Relaxed structures: La2NiCuGe2

In La2NiCuGe2, one La atom in 8 was replaced by Zr or Lu. All runs used one cell of 24 atoms, in which the atoms and the lattice relaxed.

La2NiCuGe2 (P-6m2), relaxed in r2SCAN+SOC:
{"group": "P-6m2", "cell": {"a": 4.196, "c": 8.539}, "sites": [["Cu", "1f", "2/3", "1/3", 0.5], ["Ge", "1d", "1/3", "2/3", 0.5], ["Ge", "1e", "2/3", "1/3", 0], ["La", "2g", 0, 0, 0.242], ["Ni", "1c", "1/3", "2/3", 0]]}

La2NiCuGe2 (P-6m2), relaxed in HSE06:
{"group": "P-6m2", "cell": {"a": 4.23, "c": 8.432}, "sites": [["Cu", "1f", "2/3", "1/3", 0.5], ["Ge", "1d", "1/3", "2/3", 0.5], ["Ge", "1e", "2/3", "1/3", 0], ["La", "2g", 0, 0, 0.2414], ["Ni", "1c", "1/3", "2/3", 0]]}

Zr substituting for La in La2NiCuGe2 (P-6m2), 1 in 8, relaxed in r2SCAN:
{"group": "P3m1", "cell": {"a": 8.383, "c": 8.265}, "sites": [["Cu", "1b", "1/3", "2/3", 0.4943], ["Cu", "3d", 0.3305, 0.1652, 0.4891], ["Ge", "1b", "1/3", "2/3", 0.9893], ["Ge", "1c", "2/3", "1/3", 0.5056], ["Ge", "3d", 0.1627, 0.3255, 0.4903], ["Ge", "3d", 0.3224, 0.1612, 0.0157], ["La", "1a", 0, 0, 0.7537], ["La", "3d", 0.0014, 0.5007, 0.2441], ["La", "3d", 0.5017, 0.0033, 0.7582], ["Ni", "1c", "2/3", "1/3", 0.007], ["Ni", "3d", 0.1654, 0.3307, 0.0097], ["Zr", "1a", 0, 0, 0.229]]}

Zr substituting for La in La2NiCuGe2 (P-6m2), 1 in 8, relaxed in PBEsol:
{"group": "P3m1", "cell": {"a": 8.338, "c": 8.046}, "sites": [["Cu", "1b", "1/3", "2/3", 0.4987], ["Cu", "3d", 0.3309, 0.1655, 0.4843], ["Ge", "1b", "1/3", "2/3", 0.9845], ["Ge", "1c", "2/3", "1/3", 0.5028], ["Ge", "3d", 0.1626, 0.3251, 0.491], ["Ge", "3d", 0.322, 0.161, 0.0196], ["La", "1a", 0, 0, 0.7559], ["La", "3d", 0.0038, 0.5019, 0.2435], ["La", "3d", 0.5029, 0.0057, 0.7577], ["Ni", "1c", "2/3", "1/3", 0.0063], ["Ni", "3d", 0.166, 0.332, 0.0088], ["Zr", "1a", 0, 0, 0.2373]]}

Zr substituting for La in La2NiCuGe2 (P-6m2), 1 in 8, relaxed in r2SCAN+SOC:
{"group": "P3m1", "cell": {"a": 8.378, "c": 8.274}, "sites": [["Cu", "1b", "1/3", "2/3", 0.4942], ["Cu", "3d", 0.3305, 0.1652, 0.4893], ["Ge", "1b", "1/3", "2/3", 0.9895], ["Ge", "1c", "2/3", "1/3", 0.5057], ["Ge", "3d", 0.1628, 0.3256, 0.4904], ["Ge", "3d", 0.3222, 0.1611, 0.0157], ["La", "1a", 0, 0, 0.7537], ["La", "3d", 0.0014, 0.5007, 0.2441], ["La", "3d", 0.5016, 0.0032, 0.7581], ["Ni", "1c", "2/3", "1/3", 0.007], ["Ni", "3d", 0.1654, 0.3308, 0.0094], ["Zr", "1a", 0, 0, 0.2291]]}

Zr substituting for La in La2NiCuGe2 (P-6m2), 1 in 8, relaxed in HSE06:
{"group": "P3m1", "cell": {"a": 8.457, "c": 8.118}, "sites": [["Cu", "1b", "1/3", "2/3", 0.4958], ["Cu", "3d", 0.3309, 0.1655, 0.4865], ["Ge", "1b", "1/3", "2/3", 0.9867], ["Ge", "1c", "2/3", "1/3", 0.5061], ["Ge", "3d", 0.1626, 0.3252, 0.4891], ["Ge", "3d", 0.3178, 0.1589, 0.0189], ["La", "1a", 0, 0, 0.7519], ["La", "3d", 0.0021, 0.501, 0.2433], ["La", "3d", 0.5019, 0.0039, 0.7588], ["Ni", "1c", "2/3", "1/3", 0.0066], ["Ni", "3d", 0.1656, 0.3311, 0.0092], ["Zr", "1a", 0, 0, 0.2359]]}

Lu substituting for La in La2NiCuGe2 (P-6m2), 1 in 8, relaxed in r2SCAN:
{"group": "P3m1", "cell": {"a": 8.367, "c": 8.408}, "sites": [["Cu", "1b", "1/3", "2/3", 0.4974], ["Cu", "3d", 0.3311, 0.1656, 0.4933], ["Ge", "1b", "1/3", "2/3", 0.9924], ["Ge", "1c", "2/3", "1/3", 0.5025], ["Ge", "3d", 0.1645, 0.329, 0.4942], ["Ge", "3d", 0.3264, 0.1632, 0.0078], ["La", "1a", 0, 0, 0.7575], ["La", "3d", 0.001, 0.5005, 0.2426], ["La", "3d", 0.5011, 0.0021, 0.7579], ["Lu", "1a", 0, 0, 0.2401], ["Ni", "1c", "2/3", "1/3", 0.0058], ["Ni", "3d", 0.1661, 0.3322, 0.0055]]}

Lu substituting for La in La2NiCuGe2 (P-6m2), 1 in 8, relaxed in PBEsol:
{"group": "P3m1", "cell": {"a": 8.301, "c": 8.255}, "sites": [["Cu", "1b", "1/3", "2/3", 0.4993], ["Cu", "3d", 0.3314, 0.1657, 0.4925], ["Ge", "1b", "1/3", "2/3", 0.9906], ["Ge", "1c", "2/3", "1/3", 0.5014], ["Ge", "3d", 0.1647, 0.3293, 0.4947], ["Ge", "3d", 0.3274, 0.1637, 0.008], ["La", "1a", 0, 0, 0.7582], ["La", "3d", 0.0018, 0.5009, 0.2425], ["La", "3d", 0.5015, 0.0031, 0.7574], ["Lu", "1a", 0, 0, 0.2411], ["Ni", "1c", "2/3", "1/3", 0.0053], ["Ni", "3d", 0.1663, 0.3327, 0.0063]]}

Lu substituting for La in La2NiCuGe2 (P-6m2), 1 in 8, relaxed in r2SCAN+SOC:
{"group": "P3m1", "cell": {"a": 8.362, "c": 8.415}, "sites": [["Cu", "1b", "1/3", "2/3", 0.4973], ["Cu", "3d", 0.3311, 0.1656, 0.4934], ["Ge", "1b", "1/3", "2/3", 0.9924], ["Ge", "1c", "2/3", "1/3", 0.5024], ["Ge", "3d", 0.1645, 0.329, 0.4942], ["Ge", "3d", 0.3264, 0.1632, 0.0079], ["La", "1a", 0, 0, 0.7576], ["La", "3d", 0.001, 0.5005, 0.2426], ["La", "3d", 0.5011, 0.0021, 0.758], ["Lu", "1a", 0, 0, 0.2399], ["Ni", "1c", "2/3", "1/3", 0.0058], ["Ni", "3d", 0.1661, 0.3322, 0.0055]]}

Lu substituting for La in La2NiCuGe2 (P-6m2), 1 in 8, relaxed in HSE06:
{"group": "P3m1", "cell": {"a": 8.428, "c": 8.323}, "sites": [["Cu", "1b", "1/3", "2/3", 0.4979], ["Cu", "3d", 0.3314, 0.1657, 0.4937], ["Ge", "1b", "1/3", "2/3", 0.9923], ["Ge", "1c", "2/3", "1/3", 0.5019], ["Ge", "3d", 0.1648, 0.3296, 0.4947], ["Ge", "3d", 0.326, 0.163, 0.0066], ["La", "1a", 0, 0, 0.7577], ["La", "3d", 0.0011, 0.5005, 0.2415], ["La", "3d", 0.501, 0.0021, 0.7588], ["Lu", "1a", 0, 0, 0.2408], ["Ni", "1c", "2/3", "1/3", 0.0065], ["Ni", "3d", 0.1661, 0.3322, 0.0058]]}
